Relaxed structures: Zn3InAlO6

In Zn3InAlO6, every Zn atom was replaced by Mg, Cu or Cd. Each began in the structure of Zn3InAlO6, and the atoms and the lattice relaxed within its symmetry.

Cd3InAlO6 (R3m), held on the lattice of Zn3InAlO6, relaxed in PBEsol (VASP):
{"group": "R3m", "cell": {"a": 3.253, "c": 41.373}, "sites": [["Al", "3a", 0, 0, 0.1357], ["Cd", "3a", 0, 0, 0.2649], ["Cd", "3a", 0, 0, 0.7409], ["Cd", "3a", 0, 0, 0.8639], ["In", "3a", 0, 0, 0.003], ["O", "3a", 0, 0, 0.0934], ["O", "3a", 0, 0, 0.1778], ["O", "3a", 0, 0, 0.3136], ["O", "3a", 0, 0, 0.692], ["O", "3a", 0, 0, 0.8022], ["O", "3a", 0, 0, 0.9126]]}
